Relaxed structures: Ti5C4O

Films of Ti5C4O were cut with (001) or (010) faces. Each has the bulk's composition, and bare surfaces. Indices refer to the conventional cell of the ordered crystal (Immm). On the cubic axes of the simpler crystal in which C and O aren't told apart, (001) is of the type {110} and (010) is of the type {100}. The in-plane lattice was held at the bulk's, and all atoms relaxed.

Ti5C4O (Immm), relaxed in PBEsol:
{"group": "Immm", "cell": {"a": 3.034, "b": 4.27, "c": 15.18}, "sites": [["C", "4j", 0, 0.5, 0.1984], ["C", "4j", 0, 0.5, 0.4017], ["O", "2d", 0, 0.5, 0], ["Ti", "2a", 0, 0, 0], ["Ti", "4i", 0, 0, 0.1996], ["Ti", "4i", 0, 0, 0.3935]]}

The (001) surface of Ti5C4O (Immm), 15.2 Å film, relaxed in r2SCAN:
20
Lattice="4.3043 0 0 0 3.0555 0 0 0 26.65" pbc="T T F"
C 0 1.528 6.501
Ti 2.152 1.528 6.591
Ti 0 0 7.787
C 2.152 0 7.951
O 0 1.528 9.541
Ti 2.152 1.528 9.527
C 2.152 0 11.001
Ti 0 0 11.135
C 0 1.528 12.531
Ti 2.152 1.528 12.548
Ti 0 0 14.102
C 2.152 0 14.119
Ti 2.152 1.528 15.515
C 0 1.528 15.649
Ti 0 0 17.123
O 2.152 0 17.109
C 0 1.528 18.699
Ti 2.152 1.528 18.863
Ti 0 0 20.059
C 2.152 0 20.149

The (001) surface of Ti5C4O (Immm), 15.2 Å film, relaxed in PBEsol:
20
Lattice="4.2703 0 0 0 3.0341 0 0 0 26.65" pbc="T T F"
C 0 1.517 6.549
Ti 2.135 1.517 6.636
Ti 0 0 7.849
C 2.135 0 7.997
O 0 1.517 9.567
Ti 2.135 1.517 9.552
C 2.135 0 11.023
Ti 0 0 11.144
C 0 1.517 12.542
Ti 2.135 1.517 12.556
Ti 0 0 14.094
C 2.135 0 14.108
Ti 2.135 1.517 15.506
C 0 1.517 15.627
Ti 0 0 17.098
O 2.135 0 17.083
C 0 1.517 18.653
Ti 2.135 1.517 18.801
Ti 0 0 20.014
C 2.135 0 20.101

The (010) surface of Ti5C4O (Immm), 8.5 Å film, relaxed in r2SCAN:
40
Lattice="15.3013 0 0 0 3.0555 0 0 0 19.4058" pbc="T T F"
C 3.031 0 6.407
C 12.271 0 6.407
O 0 0 6.499
C 6.137 0 6.476
C 9.164 0 6.476
Ti 4.62 1.528 6.548
Ti 10.681 1.528 6.548
Ti 1.644 1.528 6.585
Ti 7.651 1.528 6.602
Ti 13.657 1.528 6.585
Ti 0 0 8.625
Ti 6.013 0 8.648
Ti 9.288 0 8.648
C 1.517 1.528 8.599
C 4.615 1.528 8.605
O 7.651 1.528 8.605
C 10.686 1.528 8.605
C 13.784 1.528 8.599
Ti 3.063 0 8.654
Ti 12.239 0 8.654
O 0 0 10.801
C 3.035 0 10.801
C 6.133 0 10.807
C 9.168 0 10.807
C 12.266 0 10.801
Ti 1.638 1.528 10.758
Ti 4.588 1.528 10.752
Ti 7.651 1.528 10.78
Ti 10.713 1.528 10.752
Ti 13.664 1.528 10.758
Ti 0 0 12.804
Ti 6.006 0 12.821
Ti 9.295 0 12.821
Ti 3.031 0 12.858
Ti 12.271 0 12.858
C 1.513 1.528 12.93
O 7.651 1.528 12.907
C 13.788 1.528 12.93
C 4.62 1.528 12.999
C 10.681 1.528 12.999

The (010) surface of Ti5C4O (Immm), 8.5 Å film, relaxed in PBEsol:
40
Lattice="15.1802 0 0 0 3.0341 0 0 0 19.4058" pbc="T T F"
C 3.011 0 6.431
C 12.17 0 6.431
O 0 0 6.513
C 6.087 0 6.489
C 9.094 0 6.489
Ti 1.615 1.517 6.61
Ti 4.575 1.517 6.569
Ti 7.59 1.517 6.621
Ti 10.605 1.517 6.569
Ti 13.565 1.517 6.61
C 1.507 1.517 8.613
C 4.574 1.517 8.614
O 7.59 1.517 8.608
C 10.607 1.517 8.614
C 13.673 1.517 8.613
Ti 0 0 8.65
Ti 3.038 0 8.66
Ti 5.975 0 8.652
Ti 9.205 0 8.652
Ti 12.142 0 8.66
Ti 4.552 1.517 10.746
Ti 10.628 1.517 10.746
O 0 0 10.798
C 3.017 0 10.791
C 6.083 0 10.792
C 9.097 0 10.792
C 12.164 0 10.791
Ti 1.615 1.517 10.754
Ti 7.59 1.517 10.755
Ti 13.565 1.517 10.754
Ti 0 0 12.785
Ti 3.015 0 12.836
Ti 5.975 0 12.796
Ti 9.205 0 12.796
Ti 12.165 0 12.836
C 1.503 1.517 12.917
O 7.59 1.517 12.893
C 13.677 1.517 12.917
C 4.579 1.517 12.975
C 10.601 1.517 12.975
